Relaxed structures: Ga2TaSbO8

In Ga2TaSbO8 at 6 GPa, every Sb atom was replaced by P, Nb or Bi. Each began in the structure of Ga2TaSbO8, and the atoms and the lattice relaxed at 6 GPa within its symmetry.

Ga2TaSbO8 (Cmmm), at 6 GPa, relaxed in r2SCAN (VASP):
{"group": "Cmmm", "cell": {"a": 6.376, "b": 6.524, "c": 6.106}, "sites": [["Ga", "4k", 0, 0, 0.2493], ["O", "4g", 0.1945, 0, 0], ["O", "4h", 0.1953, 0, 0.5], ["O", "8n", 0, 0.3034, 0.2501], ["Sb", "2c", 0, 0.5, 0.5], ["Ta", "2b", 0, 0.5, 0]]}

Ga2TaSbO8 (Cmmm), at 6 GPa, relaxed in mBEEF (VASP):
{"group": "Cmmm", "cell": {"a": 6.369, "b": 6.578, "c": 6.072}, "sites": [["Ga", "4k", 0, 0, 0.2486], ["O", "4g", 0.1947, 0, 0], ["O", "4h", 0.1949, 0, 0.5], ["O", "8n", 0, 0.3054, 0.2496], ["Sb", "2c", 0, 0.5, 0.5], ["Ta", "2b", 0, 0.5, 0]]}

Ga2TaSbO8 (Cmmm), at 6 GPa, relaxed in vdW-DF-C09 (SIESTA):
{"group": "Cmmm", "cell": {"a": 6.399, "b": 6.545, "c": 6.202}, "sites": [["Ga", "4k", 0, 0, 0.2464], ["O", "4g", 0.1954, 0, 0], ["O", "4h", 0.1913, 0, 0.5], ["O", "8n", 0, 0.3029, 0.2447], ["Sb", "2c", 0, 0.5, 0.5], ["Ta", "2b", 0, 0.5, 0]]}

Ga2TaPO8 (Cmmm), at 6 GPa, relaxed in r2SCAN (VASP):
{"group": "Cmmm", "cell": {"a": 6.187, "b": 6.313, "c": 5.812}, "sites": [["Ga", "4k", 0, 0, 0.2638], ["O", "4g", 0.1901, 0, 0], ["O", "4h", 0.2231, 0, 0.5], ["O", "8n", 0, 0.3162, 0.2809], ["P", "2c", 0, 0.5, 0.5], ["Ta", "2b", 0, 0.5, 0]]}

Ga2TaPO8 (Cmmm), at 6 GPa, relaxed in PBEsol (VASP):
{"group": "Cmmm", "cell": {"a": 6.191, "b": 6.322, "c": 5.811}, "sites": [["Ga", "4k", 0, 0, 0.2631], ["O", "4g", 0.19, 0, 0], ["O", "4h", 0.2222, 0, 0.5], ["O", "8n", 0, 0.3164, 0.2803], ["P", "2c", 0, 0.5, 0.5], ["Ta", "2b", 0, 0.5, 0]]}

Ga2TaPO8 (Cmmm), at 6 GPa, relaxed in mBEEF (VASP):
{"group": "Cmmm", "cell": {"a": 6.173, "b": 6.387, "c": 5.772}, "sites": [["Ga", "4k", 0, 0, 0.2638], ["O", "4g", 0.1902, 0, 0], ["O", "4h", 0.2216, 0, 0.5], ["O", "8n", 0, 0.3187, 0.2811], ["P", "2c", 0, 0.5, 0.5], ["Ta", "2b", 0, 0.5, 0]]}

Ga2TaPO8 (Cmmm), at 6 GPa, relaxed in vdW-DF-C09 (SIESTA):
{"group": "Cmmm", "cell": {"a": 6.206, "b": 6.339, "c": 5.86}, "sites": [["Ga", "4k", 0, 0, 0.2624], ["O", "4g", 0.191, 0, 0], ["O", "4h", 0.2217, 0, 0.5], ["O", "8n", 0, 0.3159, 0.2779], ["P", "2c", 0, 0.5, 0.5], ["Ta", "2b", 0, 0.5, 0]]}

Ga2TaNbO8 (Cmmm), at 6 GPa, relaxed in r2SCAN (VASP):
{"group": "Cmmm", "cell": {"a": 6.431, "b": 6.573, "c": 6.039}, "sites": [["Ga", "4k", 0, 0, 0.2498], ["Nb", "2c", 0, 0.5, 0.5], ["O", "4g", 0.1956, 0, 0], ["O", "4h", 0.1963, 0, 0.5], ["O", "8n", 0, 0.3041, 0.2498], ["Ta", "2b", 0, 0.5, 0]]}

Ga2TaNbO8 (Cmmm), at 6 GPa, relaxed in PBEsol (VASP):
{"group": "Cmmm", "cell": {"a": 6.429, "b": 6.588, "c": 6.01}, "sites": [["Ga", "4k", 0, 0, 0.2499], ["Nb", "2c", 0, 0.5, 0.5], ["O", "4g", 0.1955, 0, 0], ["O", "4h", 0.1965, 0, 0.5], ["O", "8n", 0, 0.3045, 0.2501], ["Ta", "2b", 0, 0.5, 0]]}

Ga2TaNbO8 (Cmmm), at 6 GPa, relaxed in mBEEF (VASP):
{"group": "Cmmm", "cell": {"a": 6.412, "b": 6.614, "c": 6.006}, "sites": [["Ga", "4k", 0, 0, 0.2474], ["Nb", "2c", 0, 0.5, 0.5], ["O", "4g", 0.1958, 0, 0], ["O", "4h", 0.196, 0, 0.5], ["O", "8n", 0, 0.3063, 0.2493], ["Ta", "2b", 0, 0.5, 0]]}

Ga2TaNbO8 (Cmmm), at 6 GPa, relaxed in vdW-DF-C09 (SIESTA):
{"group": "Cmmm", "cell": {"a": 6.449, "b": 6.598, "c": 6.048}, "sites": [["Ga", "4k", 0, 0, 0.2497], ["Nb", "2c", 0, 0.5, 0.5], ["O", "4g", 0.1966, 0, 0], ["O", "4h", 0.1968, 0, 0.5], ["O", "8n", 0, 0.3053, 0.2493], ["Ta", "2b", 0, 0.5, 0]]}

Ga2TaBiO8 (Cmmm), at 6 GPa, relaxed in r2SCAN (VASP):
{"group": "Cmmm", "cell": {"a": 6.448, "b": 6.557, "c": 6.269}, "sites": [["Bi", "2c", 0, 0.5, 0.5], ["Ga", "4k", 0, 0, 0.2413], ["O", "4g", 0.1961, 0, 0], ["O", "4h", 0.1841, 0, 0.5], ["O", "8n", 0, 0.2978, 0.2366], ["Ta", "2b", 0, 0.5, 0]]}

Ga2TaBiO8 (Cmmm), at 6 GPa, relaxed in PBEsol (VASP):
{"group": "Cmmm", "cell": {"a": 6.445, "b": 6.559, "c": 6.27}, "sites": [["Bi", "2c", 0, 0.5, 0.5], ["Ga", "4k", 0, 0, 0.2405], ["O", "4g", 0.1959, 0, 0], ["O", "4h", 0.1829, 0, 0.5], ["O", "8n", 0, 0.2976, 0.2356], ["Ta", "2b", 0, 0.5, 0]]}

Ga2TaBiO8 (Cmmm), at 6 GPa, relaxed in mBEEF (VASP):
{"group": "Cmmm", "cell": {"a": 6.445, "b": 6.581, "c": 6.24}, "sites": [["Bi", "2c", 0, 0.5, 0.5], ["Ga", "4k", 0, 0, 0.2414], ["O", "4g", 0.1969, 0, 0], ["O", "4h", 0.1847, 0, 0.5], ["O", "8n", 0, 0.2984, 0.2362], ["Ta", "2b", 0, 0.5, 0]]}

Ga2TaBiO8 (Cmmm), at 6 GPa, relaxed in vdW-DF-C09 (SIESTA):
{"group": "Cmmm", "cell": {"a": 6.476, "b": 6.564, "c": 6.38}, "sites": [["Bi", "2c", 0, 0.5, 0.5], ["Ga", "4k", 0, 0, 0.2382], ["O", "4g", 0.197, 0, 0], ["O", "4h", 0.1786, 0, 0.5], ["O", "8n", 0, 0.2975, 0.2311], ["Ta", "2b", 0, 0.5, 0]]}
